HfTaV2C4 (Cmmm)

HfTaV2C4 was built from HfTaNb2C4 (Cmmm; itself made from TaC by substitution) by replacing Nb by V.

Method
Structure relaxed by r2SCAN in our DFT code. Relaxed separately: the hybrid HSE06 (our DFT code), PBEsol (our DFT code) and the machine-learned potential SevenNet-l3i5.

Computing times, on virtual CPUs of a shared AMD EPYC server
Method | k-points | One run
r2SCAN (our DFT code) | 8×8×13 | 74 s on 1 CPU
r2SCAN (VASP) | 8×8×13 | not given
PBEsol (our DFT code) | 8×8×13 | 35 s on 1 CPU
r2SCAN+SOC (our DFT code) | 8×8×13 | 2 min on 2 CPUs
MS0 (VASP) | 8×8×13 | not given
HSE06 (our DFT code) | 7×7×11 | 84 s on 6 CPUs
SevenNet-l3i5 | n/a | under 1 s on 1 CPU
PBEsol+DMFT (w2dynamics) | 14×8×8 | not given
One run is the wall time to compute the 8-atom cell from scratch, at fixed geometry with those k-points, plus any analysis of its bands, orbitals and charges, which differs between methods. DMFT's k-points and times are for primitive cells, which can have fewer atoms, and one run covers its bands and all the iterations of its loop.

The formation energy's elemental references include diamond-cubic C. HSE06 tends to make a metal's bands too wide and its moments too large, so a GGA is often nearer to measurement. The density of states is a broadened average over interpolated bands, and can be 20% or more from the value at the Fermi level itself.

Structure
data_HfTaV2C4
_symmetry_space_group_name_H-M 'Cmmm'
_symmetry_Int_Tables_number 65
_cell_length_a 6.205
_cell_length_b 8.722
_cell_length_c 3.099
_cell_angle_alpha 90
_cell_angle_beta 90
_cell_angle_gamma 90
loop_
_atom_site_label
_atom_site_fract_x
_atom_site_fract_y
_atom_site_fract_z
C1 0 0.2469 0
C2 0.2438 0 0.5
V1 0.25 0.25 0.5
Hf1 0 0.5 0
Ta1 0 0 0

Stability
At 0 K, PBEsol finds it unstable, with imaginary vibration at the zone centre (down to 134i cm⁻¹).

Properties
Formation energy (eV/atom): r2SCAN gives −0.663, HSE06 gives −0.600, PBEsol gives −0.582, SevenNet-l3i5 gives −0.520
Volume per atom (Å³): r2SCAN gives 10.48, HSE06 gives 10.33, PBEsol gives 10.28, SevenNet-l3i5 gives 10.68
Bulk modulus (GPa): PBEsol gives 297, SevenNet-l3i5 gives 277
Density of states at E_F (states/eV per atom): r2SCAN gives 0.49, HSE06 gives 0.38, PBEsol gives 0.49
Shear modulus (GPa): PBEsol gives 210, SevenNet-l3i5 gives 154
Debye temperature from elasticity (K): PBEsol gives 684, SevenNet-l3i5 gives 593

It has no band gap in r2SCAN, and the states at the Fermi level are mainly V d. It has none in HSE06 either. Dynamical mean-field theory (PBEsol+DMFT in w2dynamics; U = 4.9 eV and J = 0.64 eV on V d) describes the paramagnet at 600 K. Such results depend on U and J. The paramagnet is a Fermi liquid. It has a mass enhancement of 1.2 and no large unscreened d moment.